Relaxed structures: SnGe

One point defect at a time was put into SnGe: Ge vacancy (next to 3 Ge and 1 Sn); Sn vacancy (site 2 of 4). The perfect cell has 32 atoms. Its lattice was held, and the atoms relaxed.

SnGe (P3m1), relaxed in PBE (VASP):
{"group": "P3m1", "cell": {"a": 4.382, "c": 14.48}, "sites": [["Ge", "1a", 0, 0, 0.3935], ["Ge", "1b", "1/3", "2/3", 0.168], ["Ge", "1b", "1/3", "2/3", 0.3429], ["Ge", "1c", "2/3", "1/3", 0.845], ["Sn", "1a", 0, 0, 0.1056], ["Sn", "1a", 0, 0, 0.5781], ["Sn", "1a", 0, 0, 0.9076], ["Sn", "1c", "2/3", "1/3", 0.6593]]}

A neutral Ge vacancy (next to 3 Ge and 1 Sn) in SnGe (P3m1), 32-atom cell, relaxed in PBE (VASP):
{"group": "P3m1", "cell": {"a": 8.764, "c": 14.48}, "sites": [["Ge", "1b", "1/3", "2/3", 0.846], ["Ge", "1c", "2/3", "1/3", 0.173], ["Ge", "1c", "2/3", "1/3", 0.3491], ["Ge", "3d", 0.0028, 0.5014, 0.403], ["Ge", "3d", 0.1671, 0.3343, 0.1774], ["Ge", "3d", 0.1686, 0.3373, 0.3549], ["Ge", "3d", 0.3269, 0.1634, 0.8427], ["Sn", "1a", 0, 0, 0.1158], ["Sn", "1a", 0, 0, 0.435], ["Sn", "1a", 0, 0, 0.9168], ["Sn", "1b", "1/3", "2/3", 0.6599], ["Sn", "3d", 0.0005, 0.5003, 0.1093], ["Sn", "3d", 0.255, 0.1275, 0.6538], ["Sn", "3d", 0.5012, 0.0025, 0.9071], ["Sn", "3d", 0.5108, 0.0215, 0.5891]]}

A neutral Sn vacancy (site 2 of 4) in SnGe (P3m1), 32-atom cell, relaxed in PBE (VASP):
{"group": "P3m1", "cell": {"a": 8.764, "c": 14.48}, "sites": [["Ge", "1a", 0, 0, 0.3923], ["Ge", "1b", "1/3", "2/3", 0.8543], ["Ge", "1c", "2/3", "1/3", 0.165], ["Ge", "1c", "2/3", "1/3", 0.3406], ["Ge", "3d", 0.1621, 0.3242, 0.1616], ["Ge", "3d", 0.1654, 0.3307, 0.3389], ["Ge", "3d", 0.2797, 0.1399, 0.8594], ["Ge", "3d", 0.5002, 0.0005, 0.3929], ["Sn", "1a", 0, 0, 0.0759], ["Sn", "1a", 0, 0, 0.5775], ["Sn", "1b", "1/3", "2/3", 0.6674], ["Sn", "3d", 0.0028, 0.5014, 0.1009], ["Sn", "3d", 0.3308, 0.1654, 0.672], ["Sn", "3d", 0.5007, 0.0015, 0.5799], ["Sn", "3d", 0.5067, 0.0134, 0.9008]]}
